Relaxed structures: Ga6AlP2As5

The amount of Se in Ga6AlP2As5 was varied, by putting it in place of one P atom (next to 4 Ga) in cells of 42 and 28 atoms. In each cell the atoms and the lattice relaxed.

Ga6AlP2As5 (R3m), relaxed in PBEsol (VASP):
{"group": "R3m", "cell": {"a": 3.961, "c": 67.878}, "sites": [["Al", "3a", 0, 0, 0.4293], ["As", "3a", 0, 0, 0.0352], ["As", "3a", 0, 0, 0.1779], ["As", "3a", 0, 0, 0.6079], ["As", "3a", 0, 0, 0.7503], ["As", "3a", 0, 0, 0.8929], ["Ga", "3a", 0, 0, 0.1418], ["Ga", "3a", 0, 0, 0.2869], ["Ga", "3a", 0, 0, 0.5718], ["Ga", "3a", 0, 0, 0.7142], ["Ga", "3a", 0, 0, 0.8568], ["Ga", "3a", 0, 0, 0.9991], ["P", "3a", 0, 0, 0.3216], ["P", "3a", 0, 0, 0.4642]]}

Se substituting for P (next to 4 Ga) in Ga6AlP2As5 (R3m), 16.7% Se, relaxed in r2SCAN (VASP):
42
Lattice="-0.0003 -6.9136 -0.0013 -5.9872 -3.457 0.0013 2.0031 -1.1565 -22.6644" pbc="T T T"
Ga -1.845 -8.153 -22.661
Se -3.984 -6.918 -21.89
P 0.01 -6.908 -21.848
P -1.996 -3.469 -21.846
Ga 0.014 -6.919 -19.476
Ga -1.984 -3.466 -19.474
Ga -3.978 -6.922 -19.37
As -3.977 -9.24 -18.646
As -1.97 -5.763 -18.646
As 0.001 -2.305 -18.649
Ga -3.982 -9.228 -16.177
Ga -1.982 -5.765 -16.177
Ga 0.007 -2.309 -16.178
As -1.989 -8.07 -15.367
As -3.981 -4.618 -15.366
As 0.012 -4.613 -15.367
Ga -1.992 -8.068 -12.906
Ga -3.989 -4.613 -12.905
Ga 0.004 -4.61 -12.906
As -3.987 -6.917 -12.092
As 0.004 -6.915 -12.095
As -1.992 -3.46 -12.094
Ga -3.991 -6.914 -9.633
Ga -0.001 -6.912 -9.636
Ga -1.997 -3.457 -9.634
P -3.992 -9.219 -8.903
P -1.996 -5.761 -8.903
P 0 -2.304 -8.908
Al -3.992 -9.219 -6.542
Al -1.996 -5.761 -6.542
Al 0 -2.305 -6.548
As -1.994 -8.067 -5.717
As -3.993 -4.611 -5.717
As 0 -4.607 -5.718
Ga -2.006 -8.06 -3.264
Ga -3.993 -4.604 -3.263
Ga -0.006 -4.61 -3.265
As -3.996 -6.911 -2.427
As -0.005 -6.91 -2.431
As -2.001 -3.454 -2.43
Ga -0.003 -6.751 -0.002
Ga -2.138 -3.536 -0.001

Se substituting for P (next to 4 Ga) in Ga6AlP2As5 (R3m), 16.7% Se, relaxed in PBEsol (VASP):
42
Lattice="0.0019 -6.9034 -0.0018 -5.9794 -3.4501 0.0018 2.0039 -1.1569 -22.6349" pbc="T T T"
Ga -1.84 -8.141 -22.63
Se -3.975 -6.908 -21.863
P 0.015 -6.901 -21.819
P -1.988 -3.464 -21.817
Ga 0.01 -6.906 -19.453
Ga -1.986 -3.457 -19.451
Ga -3.978 -6.907 -19.345
As -3.975 -9.224 -18.623
As -1.969 -5.75 -18.623
As -0.005 -2.298 -18.625
Ga -3.978 -9.211 -16.159
Ga -1.983 -5.754 -16.159
Ga 0.003 -2.303 -16.159
As -1.987 -8.056 -15.347
As -3.979 -4.608 -15.345
As 0.011 -4.605 -15.347
Ga -1.987 -8.056 -12.889
Ga -3.982 -4.605 -12.887
Ga 0.006 -4.604 -12.889
As -3.979 -6.906 -12.075
As 0.008 -6.906 -12.079
As -1.988 -3.455 -12.077
Ga -3.98 -6.905 -9.618
Ga 0.005 -6.904 -9.622
Ga -1.99 -3.454 -9.62
P -3.98 -9.207 -8.899
P -1.987 -5.754 -8.899
P 0.005 -2.304 -8.904
Al -3.979 -9.207 -6.536
Al -1.986 -5.755 -6.536
Al 0.006 -2.304 -6.542
As -1.983 -8.058 -5.704
As -3.982 -4.606 -5.703
As 0.008 -4.603 -5.704
Ga -1.998 -8.05 -3.256
Ga -3.981 -4.599 -3.255
Ga 0.001 -4.608 -3.257
As -3.986 -6.902 -2.423
As 0.003 -6.905 -2.428
As -1.99 -3.451 -2.426
Ga 0 -6.745 -0.002
Ga -2.131 -3.529 0

Se substituting for P (next to 4 Ga) in Ga6AlP2As5 (R3m), 25% Se, relaxed in r2SCAN (VASP):
28
Lattice="-3.9971 0 0 1.9986 -3.4616 0 0 2.3078 45.6786" pbc="T T T"
Se 0 -2.308 0.891
Ga 0 -2.308 3.449
As -1.999 -1.154 4.216
Ga -1.999 -1.154 6.709
As 0 0 7.514
Ga 0 0 9.982
As 0 -2.308 10.795
Ga 0 -2.308 13.26
P -1.999 -1.154 13.983
Al -1.999 -1.154 16.354
As 0 0 17.168
Ga 0 0 19.625
As 0 -2.308 20.447
Ga -1.999 1.154 22.903
P -1.999 -1.154 23.633
Ga -1.999 -1.154 25.996
As 0 0 26.821
Ga 0 0 29.272
As -1.999 1.154 30.094
Ga -1.999 1.154 32.546
As -1.999 -1.154 33.368
Ga -1.999 -1.154 35.82
P 0 0 36.561
Al 0 0 38.921
As -1.999 1.154 39.748
Ga -1.999 1.154 42.214
As -1.999 -1.154 43.079
Ga -1.999 -1.154 45.552

Se substituting for P (next to 4 Ga) in Ga6AlP2As5 (R3m), 25% Se, relaxed in PBEsol (VASP):
28
Lattice="-3.9928 0 0 1.9964 -3.4578 0 0 2.3052 45.6045" pbc="T T T"
Se 0 -2.305 0.885
Ga 0 -2.305 3.439
As -1.996 -1.153 4.21
Ga -1.996 -1.153 6.697
As 0 0 7.503
Ga 0 0 9.968
As 0 -2.305 10.779
Ga 0 -2.305 13.241
P -1.996 -1.153 13.955
Al -1.996 -1.153 16.326
As 0 0 17.146
Ga 0 0 19.6
As 0 -2.305 20.419
Ga -1.996 1.153 22.872
P -1.996 -1.153 23.594
Ga -1.996 -1.153 25.953
As 0 0 26.775
Ga 0 0 29.222
As -1.996 1.153 30.042
Ga -1.996 1.153 32.49
As -1.996 -1.153 33.311
Ga -1.996 -1.153 35.762
P 0 0 36.491
Al 0 0 38.852
As -1.996 1.153 39.69
Ga -1.996 1.153 42.151
As -1.996 -1.153 43.014
Ga -1.996 -1.153 45.478
